Relaxed structures from a DFT study of interstitial Zn in ZrO2 (P42/nmc)

They can include metastable forms and reference structures, such as a clean host or a free molecule. Learned potentials proposed many of the starting structures, and made any amorphous part.

A periodic cell (O40ZnZr20, charge +2), relaxed in DD-RSH-CAM:
61
Lattice="3.6008 7.2017 -5.2272 3.6008 7.2017 5.2272 7.2017 -3.6008 -5.2272" pbc="T T T"
O 9.85 2.667 -8.091
O 8.081 4.508 -7.584
Zr 9.894 4.474 -6.553
Zr 6.3 4.524 -6.538
O 6.239 6.364 -5.658
O 6.279 2.687 -5.501
O 9.894 2.689 -5.495
O 9.883 6.272 -5.461
O 13.529 9.863 -5.488
O 8.104 0.903 -4.974
O 4.489 4.453 -5.005
O 8.062 4.482 -4.973
O 11.656 8.119 -4.982
O 8.11 8.078 -4.864
Zn 6.278 8.079 -4.106
Zr 4.568 2.659 -3.954
Zr 8.094 2.694 -3.961
Zr 11.718 6.322 -3.969
Zr 7.926 -0.811 -3.9
Zr 4.351 6.152 -3.934
Zr 8.262 6.191 -3.887
Zr 11.691 9.885 -3.912
Zr 8.225 10.011 -3.936
O 6.281 6.401 -3.067
O 6.298 9.757 -3.067
O 2.714 2.656 -3.002
O 6.337 2.706 -2.878
O 9.848 2.67 -2.873
O 9.927 9.894 -2.87
O 6.229 -0.897 -2.849
O 9.959 6.258 -2.848
O 8.085 0.802 -2.356
O 4.545 0.924 -2.382
O 4.496 4.522 -2.391
O 8.102 4.563 -2.355
O 11.701 8.059 -2.356
O 8.083 11.647 -2.393
O 8.11 8.046 -2.284
O 4.475 8.104 -2.269
Zr 2.7 0.887 -1.601
Zr 6.3 0.866 -1.288
Zr 2.678 4.456 -1.309
Zr 6.286 4.458 -1.338
Zr 9.895 4.499 -1.282
Zr 9.89 8.102 -1.325
Zr 6.298 11.71 -1.333
Zr 6.29 8.082 -1.23
O 2.693 2.609 -0.429
O 6.33 6.245 -0.354
O 6.246 9.92 -0.357
O 6.247 2.701 -0.266
O 9.897 6.302 -0.236
O 8.123 4.448 0.245
O 4.475 4.509 0.224
O 4.532 8.084 0.293
O 8.049 8.084 0.283
O 0.834 0.891 0.388
Zr 8.072 6.244 1.254
Zr 4.416 6.305 1.279
O 6.274 6.308 2.227
O 4.448 8.045 2.858

A periodic cell (O40ZnZr20, charge +1, net moment 1 μB), relaxed in DD-RSH-CAM:
61
Lattice="3.6008 7.2017 -5.2272 3.6008 7.2017 5.2272 7.2017 -3.6008 -5.2272" pbc="T T T"
O 9.835 2.738 -8.078
O 8.09 4.564 -7.569
Zr 6.327 4.496 -6.519
Zr 9.91 4.46 -6.55
O 6.323 6.363 -5.646
O 6.282 2.681 -5.493
O 9.94 2.68 -5.489
O 13.509 9.87 -5.469
O 9.914 6.225 -5.441
O 8.12 0.905 -4.956
O 8.107 4.434 -4.967
O 4.502 4.459 -5.003
O 8.201 8.032 -4.855
O 11.653 8.083 -4.94
Zn 6.3 8.008 -4.089
Zr 4.55 2.66 -3.959
Zr 8.051 -0.847 -3.864
Zr 8.099 2.651 -3.889
Zr 4.315 6.139 -3.931
Zr 8.264 6.128 -3.904
Zr 11.721 6.288 -3.926
Zr 8.136 9.947 -3.883
Zr 11.662 9.873 -3.929
O 6.291 6.334 -3.062
O 2.723 2.655 -2.956
O 9.886 2.701 -2.868
O 6.301 2.857 -2.912
O 9.931 9.907 -2.857
O 6.296 10.343 -2.95
O 6.288 -0.897 -2.826
O 9.938 6.336 -2.837
O 4.593 0.979 -2.362
O 4.452 4.562 -2.367
O 8.192 11.806 -2.36
O 8.011 0.993 -2.316
O 8.126 4.571 -2.325
O 11.72 8.074 -2.328
O 4.527 8.192 -2.253
O 8.076 8.209 -2.254
Zr 2.727 0.882 -1.603
Zr 6.312 11.683 -1.364
Zr 6.273 4.44 -1.343
Zr 2.68 4.459 -1.262
Zr 9.899 8.098 -1.312
Zr 6.3 0.841 -1.221
Zr 9.908 4.481 -1.243
Zr 6.301 8.063 -1.181
O 2.701 2.608 -0.364
O 6.329 6.233 -0.354
O 6.294 2.694 -0.266
O 6.28 9.906 -0.3
O 9.906 6.302 -0.232
O 4.49 4.483 0.235
O 8.137 4.459 0.272
O 4.558 8.07 0.317
O 8.081 8.071 0.297
O 0.809 0.851 0.387
Zr 8.15 6.242 1.28
Zr 4.459 6.256 1.288
O 6.33 6.435 2.203
O 4.455 8.116 2.888

A periodic cell (O40ZnZr20), relaxed in DD-RSH-CAM:
61
Lattice="3.6008 7.2017 -5.2272 3.6008 7.2017 5.2272 7.2017 -3.6008 -5.2272" pbc="T T T"
O 9.743 2.72 -8.033
O 8.072 4.613 -7.542
Zr 9.877 4.445 -6.543
Zr 6.321 4.508 -6.495
O 6.391 6.412 -5.643
O 6.251 2.679 -5.529
O 9.956 2.687 -5.443
O 9.941 6.157 -5.405
O 13.448 9.843 -5.432
O 8.093 4.423 -4.953
O 4.48 4.484 -4.984
O 8.117 0.914 -4.943
O 8.321 7.998 -4.903
O 11.632 8.037 -4.914
Zn 6.23 7.899 -4.088
Zr 4.562 2.649 -4.004
Zr 11.569 9.862 -3.963
Zr 8.162 -0.911 -3.883
Zr 4.214 6.13 -3.873
Zr 8.249 6.107 -3.884
Zr 11.707 6.233 -3.908
Zr 8.008 9.828 -3.93
Zr 8.121 2.641 -3.844
O 6.258 6.225 -3.057
O 2.74 2.621 -3.034
O 6.289 2.973 -2.993
O 9.872 9.947 -2.884
O 6.354 -0.904 -2.791
O 9.909 2.785 -2.843
O 9.927 6.298 -2.823
O 4.663 1.012 -2.385
O 8.011 1.11 -2.269
O 4.384 4.577 -2.342
O 8.125 4.58 -2.29
O 11.689 8.049 -2.319
O 8.1 8.167 -2.272
O 8.217 11.984 -2.283
O 4.481 8.089 -2.238
Zr 2.789 0.9 -1.634
Zr 6.233 4.437 -1.371
Zr 6.334 11.732 -1.362
Zr 9.889 8.081 -1.302
Zr 6.331 0.774 -1.18
Zr 2.635 4.506 -1.242
Zr 9.919 4.471 -1.22
Zr 6.296 8.017 -1.224
O 2.723 2.646 -0.433
O 6.327 6.212 -0.373
O 6.302 9.903 -0.426
O 6.358 2.686 -0.319
O 9.909 6.31 -0.219
O 4.522 4.459 0.253
O 8.172 4.47 0.316
O 4.617 8.052 0.336
O 8.087 8.06 0.273
O 0.694 0.801 0.394
Zr 4.504 6.22 1.297
Zr 8.223 6.249 1.296
O 2.716 3.396 2.167
O 6.381 6.512 2.17
O 4.49 8.165 2.933

A periodic cell (O40ZnZr20, charge +1, net moment 1 μB), relaxed in DD-RSH-CAM:
61
Lattice="3.6008 7.2017 -5.2272 3.6008 7.2017 5.2272 7.2017 -3.6008 -5.2272" pbc="T T T"
O 9.899 2.701 -8.094
O 8.053 4.401 -7.528
Zr 6.252 4.518 -6.558
Zr 9.86 4.456 -6.543
O 6.045 6.305 -5.691
O 6.309 2.697 -5.467
O 9.868 2.671 -5.468
O 13.519 9.875 -5.479
O 9.948 6.235 -5.42
O 4.416 4.404 -5.001
O 8.103 0.847 -4.924
O 8.069 4.523 -4.928
O 8.245 8.029 -4.855
O 11.662 8.125 -4.934
Zn 6.287 8.085 -4.397
Zr 8.089 2.686 -4.006
Zr 4.387 6.149 -3.978
Zr 11.752 6.269 -4.036
Zr 8.191 10.021 -3.975
Zr 4.613 2.66 -3.907
Zr 7.857 -0.863 -3.788
Zr 8.321 6.231 -3.789
Zr 11.691 9.884 -3.833
O 6.281 6.527 -3.133
O 6.297 9.642 -3.134
O 2.719 2.779 -3.021
O 9.793 2.606 -2.858
O 6.385 2.758 -2.857
O 9.881 9.868 -2.866
O 6.134 -0.953 -2.795
O 10.044 6.32 -2.795
O 4.602 0.961 -2.422
O 4.563 4.57 -2.39
O 8.015 11.598 -2.391
O 8.049 0.722 -2.297
O 8.131 4.64 -2.301
O 8.152 7.991 -2.279
O 4.427 8.179 -2.28
O 11.727 8.169 -2.298
Zr 2.689 0.883 -1.737
Zr 6.325 4.441 -1.296
Zr 2.725 4.451 -1.331
Zr 6.289 8.084 -1.343
Zr 9.922 8.113 -1.315
Zr 6.256 11.728 -1.295
Zr 6.272 0.835 -1.219
Zr 9.905 4.531 -1.218
O 2.926 2.663 -0.463
O 6.445 6.267 -0.432
O 6.131 9.9 -0.433
O 6.258 2.693 -0.252
O 9.831 6.333 -0.193
O 4.556 4.562 0.225
O 8.114 4.443 0.292
O 4.541 8.02 0.265
O 8.034 8.149 0.265
O 0.728 0.939 0.373
Zr 8.027 6.299 1.192
Zr 4.363 6.306 1.321
O 6.257 6.187 2.206
O 4.374 8.005 2.806

A periodic cell (O40ZnZr20, charge +1, net moment 1 μB), relaxed in HSE06:
61
Lattice="3.6008 7.2017 -5.2272 3.6008 7.2017 5.2272 7.2017 -3.6008 -5.2272" pbc="T T T"
O 9.837 2.647 -8.057
O 8.128 4.519 -7.593
Zr 6.318 4.534 -6.546
Zr 9.908 4.45 -6.545
O 6.482 6.307 -5.631
O 6.254 2.708 -5.472
O 9.975 2.662 -5.472
O 9.911 6.258 -5.478
O 13.483 9.88 -5.456
O 8.078 0.951 -4.98
O 8.15 4.417 -4.981
O 4.518 4.521 -4.983
O 11.699 8.092 -4.987
O 8.259 8.115 -4.864
Zn 6.314 8.086 -4.325
Zr 7.983 -0.8 -3.956
Zr 4.579 2.661 -3.993
Zr 8.243 6.168 -3.958
Zr 8.113 2.683 -3.901
Zr 11.729 6.31 -3.938
Zr 11.714 9.888 -3.937
Zr 8.271 9.965 -3.85
Zr 4.354 6.208 -3.849
O 6.342 6.495 -3.077
O 6.284 9.677 -3.076
O 2.752 2.781 -2.983
O 6.286 -0.922 -2.858
O 9.881 2.645 -2.851
O 6.345 2.724 -2.851
O 9.94 6.291 -2.857
O 9.991 9.924 -2.83
O 8.12 0.807 -2.367
O 4.61 0.909 -2.434
O 4.55 4.578 -2.355
O 8.107 4.561 -2.368
O 11.7 8.052 -2.365
O 8.077 11.594 -2.354
O 4.468 7.991 -2.289
O 8.158 8.182 -2.288
Zr 2.712 0.884 -1.687
Zr 6.316 0.854 -1.291
Zr 2.708 4.437 -1.318
Zr 6.315 4.441 -1.288
Zr 9.911 4.517 -1.292
Zr 6.313 8.087 -1.293
Zr 9.919 8.12 -1.319
Zr 6.312 11.734 -1.287
O 2.55 2.663 -0.403
O 6.313 6.256 -0.358
O 6.316 9.917 -0.357
O 9.918 6.313 -0.25
O 6.346 2.693 -0.23
O 4.509 4.451 0.244
O 8.129 4.481 0.239
O 4.559 8.104 0.263
O 8.069 8.069 0.262
O 0.768 0.856 0.363
Zr 4.445 6.31 1.234
Zr 8.097 6.262 1.29
O 6.273 6.188 2.245
O 4.415 8.061 2.794

A periodic cell (O40ZnZr20, charge +1, net moment 1 μB), relaxed in DD-RSH-CAM:
61
Lattice="3.6008 7.2017 -5.2272 3.6008 7.2017 5.2272 7.2017 -3.6008 -5.2272" pbc="T T T"
O 9.827 2.646 -8.065
O 8.127 4.528 -7.581
Zr 9.907 4.447 -6.543
Zr 6.32 4.539 -6.547
O 6.487 6.315 -5.651
O 6.249 2.711 -5.484
O 9.98 2.658 -5.484
O 9.908 6.257 -5.484
O 13.479 9.884 -5.466
O 8.075 0.954 -4.967
O 8.152 4.414 -4.969
O 4.518 4.53 -4.967
O 11.7 8.089 -4.976
O 8.266 8.114 -4.84
Zn 6.313 8.086 -4.369
Zr 7.987 -0.798 -3.959
Zr 4.581 2.664 -4.009
Zr 8.241 6.167 -3.96
Zr 8.114 2.683 -3.893
Zr 11.721 6.311 -3.931
Zr 11.715 9.887 -3.945
Zr 4.352 6.215 -3.834
Zr 8.273 9.958 -3.834
O 6.348 6.515 -3.098
O 6.278 9.657 -3.097
O 2.757 2.782 -3.001
O 6.295 -0.932 -2.868
O 9.885 2.633 -2.863
O 6.342 2.736 -2.863
O 9.931 6.303 -2.867
O 10.001 9.925 -2.839
O 8.118 0.806 -2.355
O 4.621 0.9 -2.426
O 8.109 4.562 -2.356
O 11.701 8.043 -2.352
O 4.548 4.591 -2.339
O 4.465 7.966 -2.269
O 8.161 8.208 -2.268
O 8.079 11.582 -2.338
Zr 2.713 0.884 -1.727
Zr 6.319 0.851 -1.285
Zr 2.705 4.432 -1.319
Zr 6.314 4.438 -1.284
Zr 9.907 4.519 -1.286
Zr 6.312 8.087 -1.301
Zr 9.921 8.122 -1.316
Zr 6.313 11.736 -1.283
O 2.543 2.655 -0.424
O 6.301 6.256 -0.376
O 6.327 9.917 -0.376
O 9.921 6.314 -0.256
O 6.35 2.689 -0.239
O 4.508 4.442 0.259
O 8.127 4.483 0.251
O 4.557 8.11 0.275
O 8.069 8.063 0.274
O 0.76 0.857 0.386
Zr 4.444 6.307 1.219
Zr 8.105 6.261 1.296
O 6.268 6.188 2.227
O 4.404 8.071 2.802
